Relaxed structures: CaTiS3

In CaTiS3, every Ti atom was replaced by V or Sn. Each began in the structure of CaTiS3, and the atoms and the lattice relaxed within its symmetry.

CaSnS3 (P4mm), unstable to distortion according to a learned potential, relaxed in PBE (GPAW):
{"group": "P4mm", "cell": {"a": 4.668, "c": 6.213}, "sites": [["Ca", "1b", 0.5, 0.5, 0.7183], ["S", "1a", 0, 0, 0.5323], ["S", "2c", 0, 0.5, 0.9796], ["Sn", "1a", 0, 0, 0.1502]]}

CaSnS3 (P4mm), held on the lattice of CaTiS3, relaxed in PBE (GPAW):
{"group": "P4mm", "cell": {"a": 4.626, "c": 5.627}, "sites": [["Ca", "1b", 0.5, 0.5, 0.6925], ["S", "1a", 0, 0, 0.5634], ["S", "2c", 0, 0.5, 0.9773], ["Sn", "1a", 0, 0, 0.1494]]}
